Relaxed structures from a DFT study of Br on N's site in Si3N4 (P31c)

They can include metastable forms and reference structures, such as a clean host or a free molecule. Learned potentials proposed many of the starting structures, and made any amorphous part.

A periodic cell (BrN47Si36, charge +2), relaxed in r2SCAN:
84
Lattice="3.8763 -6.7139 5.6197 -7.7525 0 5.6197 -3.8763 -6.7139 -5.6197" pbc="T T T"
N -3.796 -6.828 -3.974
N -6.312 -6.644 -2.598
N -2.48 -4.679 -2.604
N -2.609 -8.921 -2.533
N -1.679 -11.134 -1.356
N -5.073 -9.306 -1.293
N -8.798 -6.439 -1.316
N -1.164 -2.596 -1.266
Si -3.623 -8.385 -1.185
N -3.889 -6.681 -1.178
N -1.01 -6.415 -1.239
N -5.65 -4.375 -1.168
Si -5.522 -6.11 -1.148
Si -2.535 -5.593 -1.129
Si -1.387 -9.783 -0.387
Si -6.189 -9.579 0.013
Si -7.998 -7.227 -0.021
Si -0.186 -7.243 0.026
Si -2.308 -2.87 0.009
Si -5.229 -3.221 0.054
N -2.649 -8.775 0.172
N -6.364 -6.709 0.235
N -2.672 -4.56 0.219
N -5.563 -8.999 1.531
N -1.02 -7.07 1.548
N -8.963 -6.82 1.521
N -1.687 -2.297 1.54
Br -1.012 -10.774 1.616
Si -2.577 -7.827 1.642
Si -5.514 -7.27 1.645
N -3.886 -6.695 1.636
Si -10.422 -5.546 1.569
Si -3.566 -4.995 1.648
N -5.013 -4.055 1.554
Si -1.604 -0.562 1.649
Si -10.344 -8.023 1.652
N -3.977 -11.185 2.541
N -0.049 -4.495 2.472
N -7.71 -4.449 2.498
Si 1.53 -3.916 2.745
Si -4.096 -12.895 2.798
Si -5.309 -10.105 2.823
Si -0.239 -6.183 2.822
Si -6.147 -3.788 2.815
Si -9.053 -3.405 2.831
Si -1.383 -3.44 2.805
Si -7.947 -6.108 2.881
N -6.579 -11.261 3.027
N -6.345 -6.707 3.041
N 1.416 -6.686 3.037
N -2.649 -4.59 3.035
N -6.536 -2.113 3.041
Si -2.572 -10.468 3.09
N -2.739 -8.789 3.068
N -5.043 -9.292 4.347
N -5.546 -4.397 4.323
Si -6.436 -12.308 4.371
N -1.033 -6.391 4.355
Si -3.599 -8.346 4.505
N -3.887 -6.667 4.481
Si -5.51 -6.118 4.462
Si 2.255 -6.147 4.455
Si -2.56 -5.566 4.46
Si -7.437 -1.698 4.456
N -7.699 -8.913 5.203
N 0.001 -8.929 5.307
N -3.901 -2.203 5.393
Si -6.151 -9.607 5.627
Si -0.212 -7.242 5.621
Si -5.219 -3.303 5.601
N -6.383 -11.326 5.789
N -2.675 -4.548 5.839
N -6.516 -2.186 5.829
N -2.645 -8.794 5.861
N -6.317 -6.708 5.86
N 1.439 -6.706 5.854
N -1.022 -7.006 7.147
N -5.065 -4.13 7.116
N -5.582 -9.023 7.164
Si -3.58 -5.006 7.243
Si -2.556 -7.81 7.279
Si -5.504 -7.283 7.277
N -3.876 -6.702 7.287
N -3.866 -6.71 10.09

A periodic cell (BrN47Si36), relaxed in r2SCAN:
84
Lattice="3.8763 -6.7139 5.6197 -7.7525 0 5.6197 -3.8763 -6.7139 -5.6197" pbc="T T T"
N -3.891 -6.745 -4.014
N -2.533 -4.779 -2.69
N -2.66 -8.862 -2.597
N -6.322 -6.708 -2.604
N -1.69 -11.144 -1.312
N -5.033 -9.355 -1.287
N -1.022 -6.456 -1.292
N -8.768 -6.408 -1.293
N -1.186 -2.646 -1.304
Si -3.553 -8.454 -1.167
N -3.879 -6.751 -1.169
Si -5.512 -6.162 -1.167
Si -2.55 -5.644 -1.196
N -5.631 -4.422 -1.204
Si -1.325 -10.087 0.009
Si -6.187 -9.611 -0.02
Si -7.979 -7.283 -0.019
Si -0.245 -7.282 -0.002
Si -2.308 -2.911 0.005
Si -5.246 -3.275 0.06
N -2.613 -8.885 0.231
N -6.342 -6.761 0.208
N -2.698 -4.593 0.168
N -5.578 -9.036 1.51
N -8.781 -7.054 1.51
N -1.124 -6.89 1.46
N -1.661 -2.333 1.519
Si 0.294 -11.758 1.562
Si -10.315 -7.857 1.629
Si -2.604 -7.815 1.615
Si -5.528 -7.303 1.636
N -3.914 -6.704 1.614
Si -3.567 -5.022 1.618
N -5.042 -4.11 1.56
Si -1.635 -0.601 1.625
N -3.814 -11.179 2.485
N -7.729 -4.504 2.487
N 0.005 -4.478 2.486
Br -0.253 -9.261 2.679
Si -4.08 -12.869 2.801
Si -5.193 -10.138 2.788
Si -7.994 -6.187 2.793
Si -0.242 -6.16 2.778
Si -6.181 -3.833 2.82
Si 1.575 -3.832 2.788
Si -9.083 -3.49 2.774
Si -1.347 -3.453 2.798
Si -2.304 -10.428 2.92
N -6.464 -11.325 2.991
N -2.901 -8.796 3.001
N -6.347 -6.717 3.024
N 1.414 -6.701 2.993
N -2.629 -4.612 3.003
N -6.547 -2.143 3.02
N -5.068 -9.343 4.338
N -1.038 -6.428 4.324
Si -6.428 -12.32 4.411
Si 2.239 -6.159 4.425
Si -5.541 -6.139 4.447
Si -2.57 -5.597 4.434
N -5.592 -4.41 4.351
Si -7.456 -1.72 4.438
Si -3.635 -8.386 4.482
N -3.909 -6.689 4.469
N -7.762 -8.987 5.324
N -3.884 -2.252 5.272
N -0.009 -8.952 5.472
Si -6.173 -9.619 5.613
Si -0.235 -7.254 5.634
Si -5.232 -3.28 5.608
N -6.511 -11.31 5.803
N -2.64 -8.809 5.828
N -6.347 -6.764 5.833
N 1.418 -6.737 5.824
N -2.666 -4.582 5.815
N -6.52 -2.132 5.823
N -5.451 -9.047 7.103
N -5.022 -4.089 7.142
Si -5.491 -7.306 7.242
N -1.045 -6.98 7.153
Si -3.549 -5.008 7.242
Si -2.563 -7.826 7.264
N -3.875 -6.704 7.26
N -3.878 -6.727 10.05

A periodic cell (BrN47Si36, charge -2), relaxed in r2SCAN:
84
Lattice="3.8763 -6.7139 5.6197 -7.7525 0 5.6197 -3.8763 -6.7139 -5.6197" pbc="T T T"
N -3.956 -6.66 -4.032
N -2.601 -4.758 -2.696
N -2.702 -8.832 -2.646
N -6.371 -6.792 -2.549
N -1.685 -11.111 -1.385
N -5.023 -9.371 -1.279
N -8.799 -6.432 -1.265
N -1.032 -6.42 -1.296
N -1.191 -2.643 -1.301
Si -3.535 -8.453 -1.173
N -3.889 -6.756 -1.162
Si -2.577 -5.62 -1.226
Si -5.522 -6.177 -1.142
N -5.679 -4.453 -1.074
Si -1.206 -10.086 -0.046
Si -6.182 -9.619 -0.013
Si -7.989 -7.289 -0.001
Si -0.231 -7.264 -0.026
Si -2.311 -2.918 0.011
Si -5.251 -3.295 0.094
N -2.559 -8.885 0.179
N -6.341 -6.804 0.233
N -2.705 -4.601 0.182
N -1.125 -6.885 1.441
N -5.562 -9.068 1.52
N -8.792 -7.045 1.518
N -1.668 -2.327 1.523
Si -0.105 -11.521 1.64
Si -2.568 -7.89 1.605
Si -10.379 -7.761 1.61
N -3.892 -6.753 1.631
Si -3.563 -5.054 1.628
N -5.031 -4.117 1.608
Si -1.655 -0.581 1.642
Si -5.517 -7.335 1.653
N -3.819 -11.25 2.508
N -7.754 -4.487 2.498
N -0.006 -4.476 2.461
Br -0.099 -9.152 2.726
Si -4.109 -12.906 2.833
Si -5.144 -10.187 2.793
Si -8.009 -6.167 2.79
Si -0.235 -6.168 2.76
Si -6.201 -3.832 2.832
Si 1.56 -3.803 2.751
Si -9.157 -3.489 2.755
Si -1.349 -3.449 2.797
Si -2.146 -10.694 2.875
N -6.467 -11.328 3.007
N -2.798 -8.932 2.958
N -6.348 -6.707 3.021
N 1.43 -6.67 2.98
N -2.625 -4.621 3.01
N -6.553 -2.135 3.023
N -5.017 -9.36 4.317
N -1.028 -6.429 4.319
Si -3.562 -8.448 4.418
N -3.884 -6.73 4.438
Si -5.52 -6.15 4.443
Si 2.235 -6.116 4.42
Si -2.564 -5.613 4.434
N -5.593 -4.41 4.358
Si -7.474 -1.7 4.432
Si -6.44 -12.282 4.48
N -7.687 -8.92 5.218
N -3.882 -2.258 5.279
N -0.013 -8.958 5.512
Si -6.138 -9.628 5.595
Si -0.241 -7.26 5.644
Si -5.246 -3.261 5.606
N -6.515 -11.281 5.847
N -2.621 -8.803 5.824
N -6.336 -6.719 5.838
N 1.398 -6.713 5.824
N -2.668 -4.592 5.814
N -6.527 -2.097 5.817
N -5.37 -9.027 7.062
N -5.022 -4.07 7.125
Si -5.483 -7.301 7.231
N -1.062 -6.993 7.159
Si -2.58 -7.828 7.256
N -3.873 -6.689 7.251
Si -3.547 -4.996 7.259
N -3.891 -6.708 10.048

A periodic cell (BrN47Si36, charge -4), relaxed in r2SCAN:
84
Lattice="3.8763 -6.7139 5.6197 -7.7525 0 5.6197 -3.8763 -6.7139 -5.6197" pbc="T T T"
N -3.892 -6.789 -4.049
N -2.441 -4.851 -2.712
N -2.696 -8.85 -2.639
N -6.392 -6.822 -2.569
N -1.755 -11.106 -1.267
N -5.023 -9.356 -1.288
N -8.807 -6.509 -1.312
N -1.019 -6.458 -1.27
N -1.175 -2.636 -1.288
Si -3.554 -8.387 -1.201
N -3.917 -6.696 -1.216
Si -5.538 -6.077 -1.225
Si -2.55 -5.637 -1.213
N -5.745 -4.386 -1.15
Si -6.17 -9.61 -0.013
Si -7.97 -7.293 -0.027
Si -0.26 -7.347 0.002
Si -5.29 -3.285 0.033
Si -2.312 -2.904 0.01
N -2.589 -8.699 0.123
N -6.337 -6.771 0.181
N -2.694 -4.589 0.174
Si -1.355 -10.15 0.268
N -5.584 -9.036 1.517
N -8.762 -7.085 1.508
N -1.115 -6.902 1.482
N -1.664 -2.345 1.526
Si 0.03 -11.678 1.632
Si -10.328 -7.839 1.599
Si -2.615 -7.838 1.598
Si -5.543 -7.291 1.624
N -3.928 -6.686 1.621
Si -3.577 -5.013 1.616
N -5.033 -4.079 1.582
Si -1.629 -0.591 1.649
N -3.892 -11.253 2.504
N -7.72 -4.466 2.505
N 0.002 -4.485 2.48
Si -2.144 -10.636 2.563
Si -4.112 -12.904 2.813
Si -5.159 -10.161 2.802
Br -0.064 -9.257 2.801
Si -0.225 -6.178 2.78
Si -8.059 -6.136 2.792
Si -6.179 -3.819 2.829
Si 1.569 -3.816 2.836
Si -9.138 -3.478 2.76
Si -1.338 -3.455 2.801
N -2.864 -8.851 2.943
N -6.493 -11.31 3.017
N -6.37 -6.684 3.006
N 1.446 -6.667 2.998
N -2.631 -4.61 3.009
N -6.541 -2.124 3.016
N -5.071 -9.298 4.309
N -1.027 -6.418 4.337
Si -3.594 -8.426 4.402
Si -5.55 -6.158 4.439
Si -2.574 -5.607 4.434
N -5.58 -4.413 4.358
Si -7.456 -1.694 4.431
Si -6.396 -12.289 4.47
N -3.906 -6.701 4.453
Si 2.252 -6.095 4.46
N -3.874 -2.273 5.28
N -7.74 -9.012 5.353
N -0.019 -8.955 5.527
Si -6.153 -9.669 5.613
Si -5.228 -3.287 5.62
Si -0.236 -7.262 5.651
N -6.284 -11.345 5.838
N -2.638 -8.776 5.806
N -6.358 -6.744 5.839
N 1.412 -6.739 5.836
N -2.67 -4.585 5.818
N -6.506 -2.139 5.799
N -5.36 -9.024 7.069
N -1.076 -6.985 7.143
Si -2.585 -7.825 7.242
Si -5.488 -7.306 7.233
N -5.028 -4.078 7.161
N -3.877 -6.685 7.253
Si -3.548 -4.996 7.27
N -3.874 -6.701 10.05

A periodic cell (BrN47Si36, charge -3, atomic moments summing to 0.5 μB), relaxed in r2SCAN:
84
Lattice="3.8763 -6.7139 5.6197 -7.7525 0 5.6197 -3.8763 -6.7139 -5.6197" pbc="T T T"
N -3.861 -6.809 -4.037
N -2.428 -4.858 -2.708
N -2.673 -8.863 -2.619
N -6.36 -6.766 -2.597
N -5.033 -9.346 -1.294
N -8.789 -6.472 -1.311
N -1.015 -6.469 -1.264
N -1.168 -2.644 -1.289
N -1.748 -11.111 -1.225
Si -3.566 -8.385 -1.208
N -3.914 -6.693 -1.22
Si -5.535 -6.081 -1.216
Si -2.541 -5.642 -1.205
N -5.688 -4.379 -1.231
Si -6.175 -9.61 -0.017
Si -7.97 -7.288 -0.03
Si -0.259 -7.34 0.016
Si -5.278 -3.285 0.008
Si -2.308 -2.905 0.01
N -2.625 -8.701 0.135
N -6.34 -6.752 0.182
N -2.689 -4.59 0.171
Si -1.433 -10.104 0.285
N -5.594 -9.03 1.515
N -8.758 -7.084 1.508
N -1.121 -6.895 1.486
N -1.658 -2.344 1.525
Si 0.171 -11.736 1.604
Si -10.305 -7.872 1.609
Si -2.627 -7.81 1.6
Si -5.545 -7.286 1.623
N -3.935 -6.676 1.617
Si -3.578 -5.006 1.612
N -5.043 -4.089 1.553
Si -1.61 -0.595 1.64
N -3.89 -11.219 2.484
N -7.717 -4.476 2.501
N 0.007 -4.486 2.501
Si -2.192 -10.524 2.553
Si -4.098 -12.877 2.8
Si -5.186 -10.155 2.8
Br -0.083 -9.235 2.807
Si -0.225 -6.179 2.787
Si -8.047 -6.148 2.799
Si -6.174 -3.826 2.817
Si -9.121 -3.483 2.768
Si -1.34 -3.457 2.8
N -2.882 -8.823 2.947
Si 1.579 -3.831 2.856
N -6.499 -11.316 3.015
N -6.369 -6.698 3.011
N 1.451 -6.664 2.998
N -2.633 -4.611 3.007
N -6.539 -2.132 3.014
N -5.088 -9.323 4.327
N -1.027 -6.417 4.341
N -5.574 -4.419 4.349
Si -6.409 -12.306 4.45
Si -3.614 -8.427 4.417
Si -5.549 -6.161 4.438
Si -2.576 -5.609 4.434
Si -7.45 -1.707 4.434
N -3.909 -6.706 4.456
Si 2.249 -6.11 4.459
N -3.876 -2.267 5.274
N -7.78 -9.024 5.396
N -0.013 -8.952 5.536
Si -6.185 -9.664 5.627
Si -5.222 -3.296 5.617
Si -0.232 -7.261 5.653
N -6.376 -11.354 5.836
N -2.64 -8.793 5.803
N -6.355 -6.761 5.834
N 1.423 -6.752 5.834
N -2.676 -4.584 5.816
N -6.5 -2.15 5.802
N -5.375 -9.038 7.074
N -1.068 -6.983 7.148
Si -2.576 -7.831 7.241
Si -5.487 -7.314 7.236
N -5.029 -4.085 7.167
N -3.876 -6.697 7.251
Si -3.552 -5.006 7.264
N -3.874 -6.715 10.051

A periodic cell (BrN47Si36, charge -1, atomic moments summing to 0.5 μB), relaxed in r2SCAN:
84
Lattice="3.8763 -6.7139 5.6197 -7.7525 0 5.6197 -3.8763 -6.7139 -5.6197" pbc="T T T"
N -3.859 -6.787 -4.013
N -2.442 -4.823 -2.677
N -2.66 -8.867 -2.592
N -6.332 -6.702 -2.629
N -5.041 -9.342 -1.292
N -1.016 -6.49 -1.274
N -8.778 -6.436 -1.312
N -5.639 -4.386 -1.318
N -1.166 -2.643 -1.293
N -1.728 -11.129 -1.211
Si -3.571 -8.411 -1.187
N -3.898 -6.713 -1.196
Si -5.526 -6.112 -1.207
Si -2.531 -5.652 -1.181
Si -6.189 -9.61 -0.021
Si -7.977 -7.284 -0.031
Si -0.259 -7.331 0.024
Si -5.257 -3.279 -0.011
Si -2.3 -2.904 0.008
Si -1.454 -10.091 0.212
N -2.655 -8.773 0.199
N -6.346 -6.739 0.18
N -2.687 -4.587 0.169
N -5.601 -9.024 1.509
N -8.769 -7.07 1.508
N -1.13 -6.881 1.478
N -5.058 -4.108 1.516
N -1.645 -2.34 1.523
Si 0.374 -11.803 1.596
Si -10.297 -7.887 1.625
Si -2.629 -7.776 1.612
Si -5.544 -7.285 1.619
N -3.936 -6.672 1.612
Si -3.578 -5 1.609
Si -1.616 -0.605 1.626
N -3.882 -11.181 2.482
N -7.715 -4.5 2.497
N 0.013 -4.482 2.516
Si -2.288 -10.426 2.679
Si -4.094 -12.859 2.788
Si -5.223 -10.137 2.793
Br -0.126 -9.226 2.779
Si -8.013 -6.178 2.802
Si -0.231 -6.17 2.789
Si -6.169 -3.836 2.806
Si -9.075 -3.479 2.78
Si -1.341 -3.457 2.803
Si 1.586 -3.837 2.853
N -6.504 -11.315 3.008
N -2.9 -8.796 2.96
N -6.359 -6.714 3.015
N 1.443 -6.669 2.991
N -2.636 -4.606 3.003
N -6.538 -2.144 3.01
N -5.102 -9.324 4.332
N -1.032 -6.422 4.335
N -5.577 -4.42 4.344
Si -6.422 -12.322 4.415
Si -3.636 -8.407 4.444
Si -5.547 -6.157 4.441
Si 2.245 -6.142 4.445
Si -2.576 -5.603 4.433
Si -7.441 -1.718 4.434
N -3.911 -6.701 4.459
N -3.885 -2.259 5.271
N -7.81 -9.046 5.427
N -0.005 -8.95 5.518
Si -6.19 -9.638 5.632
Si -0.231 -7.257 5.644
Si -5.226 -3.297 5.615
N -6.447 -11.343 5.817
N -2.64 -8.81 5.797
N -6.354 -6.792 5.827
N 1.427 -6.753 5.829
N -2.678 -4.582 5.815
N -6.508 -2.148 5.814
N -5.394 -9.052 7.086
N -1.059 -6.977 7.146
Si -2.566 -7.838 7.241
Si -5.485 -7.318 7.239
Si -3.557 -5.013 7.25
N -5.03 -4.091 7.167
N -3.872 -6.709 7.251
N -3.874 -6.726 10.053

A periodic cell (BrN47Si36, charge +1, atomic moments summing to 0.5 μB), relaxed in r2SCAN:
84
Lattice="3.8763 -6.7139 5.6197 -7.7525 0 5.6197 -3.8763 -6.7139 -5.6197" pbc="T T T"
N -3.872 -6.72 -3.991
Si -3.261 -5.147 -4
N -2.692 -8.865 -2.619
N -6.304 -6.638 -2.607
N -2.376 -4.774 -2.608
N -1.721 -11.147 -1.425
N -5.049 -9.332 -1.301
N -0.987 -6.455 -1.257
N -8.774 -6.419 -1.297
N -1.158 -2.627 -1.285
Si -3.581 -8.422 -1.193
N -3.871 -6.705 -1.175
Si -5.512 -6.143 -1.139
Si -2.498 -5.645 -1.129
N -5.732 -4.413 -1.098
Si -1.365 -10.011 -0.196
Si -6.185 -9.598 -0.016
Si -7.976 -7.271 -0.007
Si -0.205 -7.31 -0.003
Si -2.31 -2.891 -0.009
Si -5.253 -3.238 0.083
N -2.635 -8.846 0.185
N -6.335 -6.765 0.221
N -2.67 -4.579 0.202
N -5.576 -9.022 1.519
N -1.051 -7.058 1.518
N -8.787 -7.015 1.523
N -1.699 -2.297 1.52
Si -10.299 -7.862 1.63
Si -2.603 -7.846 1.617
N -3.893 -6.703 1.625
Si -3.556 -5.01 1.639
N -4.994 -4.053 1.576
Si -1.638 -0.566 1.624
Si -5.518 -7.292 1.65
Br -0.531 -9.948 2.297
N -0.039 -4.492 2.426
N -3.907 -11.188 2.482
N -7.668 -4.487 2.471
Si 1.524 -3.837 2.711
Si -4.092 -12.894 2.802
Si -5.274 -10.124 2.798
Si -7.973 -6.161 2.815
Si -0.245 -6.176 2.785
Si -6.139 -3.806 2.828
Si -8.99 -3.459 2.806
Si -1.366 -3.44 2.788
N -6.523 -11.306 3.012
N -6.33 -6.707 3.037
N 1.387 -6.742 3.015
N -2.635 -4.599 3.021
N -6.548 -2.125 3.034
Si -2.54 -10.455 3.114
N -2.829 -8.775 3.069
N -5.043 -9.331 4.341
N -1.04 -6.408 4.328
Si -6.432 -12.327 4.401
Si 2.23 -6.143 4.412
Si -2.563 -5.574 4.449
N -5.58 -4.395 4.352
Si -3.631 -8.342 4.515
N -3.904 -6.66 4.488
Si -5.534 -6.12 4.461
Si -7.445 -1.696 4.454
N -7.729 -8.98 5.215
N -0.016 -8.949 5.32
N -3.88 -2.236 5.284
Si -6.166 -9.614 5.6
Si -0.227 -7.25 5.608
Si -5.224 -3.264 5.595
N -6.456 -11.318 5.799
N -6.328 -6.766 5.844
N 1.419 -6.709 5.824
N -2.656 -4.569 5.836
N -6.508 -2.113 5.826
N -2.652 -8.786 5.861
N -5.543 -9.059 7.145
N -1.024 -7.01 7.148
N -5.045 -4.092 7.106
Si -3.578 -5.002 7.24
Si -2.563 -7.808 7.283
Si -5.507 -7.31 7.264
N -3.887 -6.703 7.283
N -3.886 -6.712 10.07

A periodic cell (BrN47Si36, charge +2), relaxed in r2SCAN:
84
Lattice="3.8763 -6.7139 5.6197 -7.7525 0 5.6197 -3.8763 -6.7139 -5.6197" pbc="T T T"
N -3.884 -6.767 -3.951
N -2.65 -8.849 -2.628
N -6.333 -6.664 -2.593
N -2.584 -4.627 -2.582
Si -3.776 -8.309 -1.497
N -5.175 -9.266 -1.394
N -1.569 -11.199 -1.346
N -1.038 -6.431 -1.262
N -8.784 -6.348 -1.258
N -1.172 -2.624 -1.286
N -3.902 -6.669 -1.168
N -5.579 -4.386 -1.237
Si -5.549 -6.099 -1.147
Si -2.541 -5.588 -1.142
Si -0.804 -10.38 -0.053
Si -6.239 -9.574 -0.029
Si -7.988 -7.243 -0.001
Si -0.215 -7.249 0.008
Si -5.239 -3.254 0.026
Si -2.327 -2.886 -0.023
N -6.341 -6.733 0.227
N -2.678 -4.576 0.221
Br -2.934 -9.255 0.319
N -5.6 -9.026 1.52
N -8.807 -6.986 1.519
N -1.022 -7.003 1.545
N -5.043 -4.084 1.539
N -1.711 -2.32 1.504
N -1.112 -10.867 1.601
Si -10.297 -7.855 1.59
Si -3.591 -4.99 1.635
Si -1.665 -0.587 1.631
Si 0.322 -11.801 1.742
Si -5.535 -7.296 1.653
N -3.893 -6.7 1.669
Si -2.528 -7.667 1.937
N -3.865 -11.155 2.513
N -7.744 -4.488 2.502
N 0.008 -4.468 2.541
Si -4.101 -12.845 2.811
Si -5.243 -10.151 2.803
Si -7.983 -6.169 2.817
Si -0.2 -6.152 2.84
Si -6.178 -3.826 2.815
Si 1.599 -3.839 2.806
Si -1.4 -3.473 2.75
Si -9.078 -3.447 2.815
Si -2.282 -10.542 2.858
N -6.512 -11.31 3.012
N -6.347 -6.716 3.044
N 1.409 -6.742 3.022
N -2.641 -4.638 3.009
N -6.54 -2.143 3.041
N -2.62 -8.839 3.135
N -5.024 -9.348 4.346
N -1.043 -6.411 4.344
N -5.562 -4.412 4.337
Si -6.465 -12.325 4.406
Si 2.253 -6.215 4.423
Si -3.568 -8.42 4.527
N -3.879 -6.722 4.468
Si -5.511 -6.138 4.453
Si -2.57 -5.587 4.46
Si -7.442 -1.736 4.453
N -7.729 -8.924 5.305
N -0.018 -8.944 5.304
N -3.92 -2.212 5.298
Si -6.138 -9.538 5.624
Si -0.235 -7.261 5.629
Si -5.24 -3.284 5.607
N -6.797 -11.227 5.771
N -6.327 -6.744 5.844
N 1.412 -6.728 5.827
N -2.673 -4.554 5.82
N -6.527 -2.148 5.832
N -2.642 -8.827 5.891
N -5.037 -4.093 7.138
N -5.536 -9.04 7.154
N -1.03 -6.998 7.165
Si -3.567 -5.005 7.245
Si -2.554 -7.826 7.296
Si -5.494 -7.297 7.262
N -3.874 -6.706 7.277
N -3.868 -6.756 10.083

A periodic cell (BrN47Si36), relaxed in r2SCAN:
84
Lattice="3.8763 -6.7139 5.6197 -7.7525 0 5.6197 -3.8763 -6.7139 -5.6197" pbc="T T T"
N -3.856 -6.742 -3.946
N -6.336 -6.656 -2.6
N -2.567 -4.599 -2.578
N -2.603 -8.848 -2.472
N -1.327 -11.275 -1.478
N -5.17 -9.104 -1.331
N -1.027 -6.378 -1.263
N -5.543 -4.362 -1.257
N -1.142 -2.62 -1.277
N -3.88 -6.644 -1.173
N -8.813 -6.393 -1.244
Si -5.512 -6.106 -1.165
Si -2.552 -5.56 -1.136
Si -3.536 -8.368 -1.013
Si -0.986 -10.388 -0.038
Si -6.226 -9.533 -0.019
Si -8.003 -7.236 0.024
Si -0.258 -7.244 0.009
Si -5.217 -3.236 0.002
Si -2.291 -2.866 0.003
Br -3.376 -10.553 0.078
N -6.363 -6.694 0.221
N -2.655 -4.543 0.234
N -5.599 -8.99 1.54
Si -2.638 -7.759 1.495
N -1.066 -6.954 1.508
N -5.027 -4.033 1.538
N -1.667 -2.293 1.52
N -1.078 -10.862 1.634
Si -5.54 -7.247 1.646
N -8.805 -6.995 1.555
Si -1.627 -0.565 1.649
Si 0.361 -11.78 1.726
Si -10.304 -7.87 1.71
N -3.939 -6.622 1.684
Si -3.562 -4.95 1.658
N -7.738 -4.461 2.479
N 0.022 -4.438 2.596
N -3.882 -11.175 2.681
Si -2.293 -10.51 2.839
Si -5.239 -10.123 2.826
Si -7.989 -6.139 2.822
Si -0.246 -6.147 2.817
Si -6.171 -3.808 2.803
Si 1.63 -3.826 2.84
Si -9.074 -3.424 2.812
Si -1.345 -3.364 2.843
Si -4.109 -12.862 2.853
N -2.711 -8.818 2.925
N -6.488 -11.312 3.003
N -6.358 -6.678 3.039
N 1.385 -6.749 3.002
N -2.615 -4.551 3.036
N -6.533 -2.127 3.022
N -5.07 -9.272 4.343
N -1.053 -6.419 4.34
N -5.581 -4.389 4.342
Si -6.472 -12.311 4.418
Si -3.56 -8.374 4.404
Si 2.296 -6.251 4.379
Si -5.521 -6.124 4.446
Si -2.566 -5.562 4.444
N -3.887 -6.679 4.454
Si -7.404 -1.742 4.477
N -7.832 -8.944 5.337
N 0.015 -8.926 5.308
N -3.928 -2.202 5.32
Si -6.198 -9.538 5.618
Si -0.213 -7.243 5.618
Si -5.24 -3.272 5.625
N -6.725 -11.236 5.79
N -2.625 -8.787 5.803
N -6.344 -6.766 5.819
N 1.456 -6.744 5.805
N -2.676 -4.532 5.818
N -6.528 -2.149 5.895
N -5.558 -9.03 7.146
N -5.04 -4.094 7.13
Si -5.51 -7.292 7.242
N -1.02 -6.984 7.158
Si -3.562 -4.989 7.249
Si -2.556 -7.814 7.252
N -3.883 -6.696 7.264
N -3.837 -6.784 10.079

A periodic cell (BrN47Si36, charge -2), relaxed in r2SCAN:
84
Lattice="3.8763 -6.7139 5.6197 -7.7525 0 5.6197 -3.8763 -6.7139 -5.6197" pbc="T T T"
N -3.846 -6.732 -3.98
N -6.331 -6.647 -2.615
N -2.559 -4.588 -2.595
N -2.671 -8.815 -2.458
N -5.278 -9.062 -1.402
N -1.414 -11.098 -1.294
N -3.903 -6.588 -1.252
N -8.812 -6.462 -1.262
N -1.004 -6.39 -1.273
N -1.13 -2.617 -1.281
Si -5.518 -6.085 -1.177
Si -2.545 -5.564 -1.168
N -5.567 -4.354 -1.238
Si -3.676 -8.33 -0.996
Si -6.206 -9.58 -0.016
Si -7.987 -7.267 0.024
Si -0.188 -7.253 0.003
Si -5.211 -3.244 0.011
Si -2.284 -2.872 -0.007
Br -3.732 -10.762 0.09
Si -1.34 -9.921 0.166
N -6.348 -6.71 0.212
N -2.64 -4.554 0.216
Si -2.557 -8.032 1.284
N -1.043 -6.978 1.471
N -5.001 -4.06 1.541
N -1.67 -2.293 1.504
N -1.081 -10.883 1.63
N -5.654 -9.008 1.569
Si -5.487 -7.273 1.628
N -8.78 -7.025 1.565
N -3.867 -6.714 1.623
Si -3.538 -5.04 1.629
Si -1.614 -0.559 1.638
Si 0.374 -11.756 1.666
Si -10.309 -7.866 1.719
N -7.716 -4.462 2.483
N 0.008 -4.425 2.588
N -3.888 -11.196 2.75
Si -2.286 -10.533 2.834
Si -5.232 -10.125 2.847
Si -7.96 -6.149 2.816
Si -0.255 -6.145 2.779
Si -6.147 -3.807 2.811
Si -9.059 -3.423 2.805
Si -1.371 -3.37 2.827
Si -4.106 -12.88 2.851
N -2.717 -8.856 2.892
Si 1.608 -3.785 2.929
N -6.486 -11.319 3.021
N -6.316 -6.665 3.022
N 1.42 -6.657 3.019
N -2.614 -4.588 3.011
N -6.525 -2.119 3.02
N -1.066 -6.468 4.306
N -5.03 -9.28 4.354
Si -3.534 -8.391 4.366
N -3.874 -6.702 4.43
Si -5.493 -6.121 4.442
Si 2.296 -6.099 4.437
Si -2.568 -5.589 4.425
N -5.57 -4.383 4.355
Si -6.435 -12.298 4.457
Si -7.411 -1.7 4.472
N -7.694 -8.937 5.33
N 0.02 -8.935 5.306
N -3.923 -2.23 5.352
Si -6.147 -9.593 5.632
Si -0.2 -7.243 5.598
Si -5.243 -3.279 5.663
N -2.612 -8.786 5.797
N 1.466 -6.761 5.799
N -6.303 -6.703 5.835
N -2.77 -4.564 5.798
N -6.481 -11.294 5.857
N -6.528 -2.133 5.886
N -1.013 -6.99 7.142
N -5.526 -9.006 7.162
Si -2.552 -7.811 7.242
N -5.057 -4.071 7.198
Si -5.5 -7.267 7.264
N -3.87 -6.693 7.269
Si -3.58 -4.983 7.272
N -3.849 -6.728 10.075
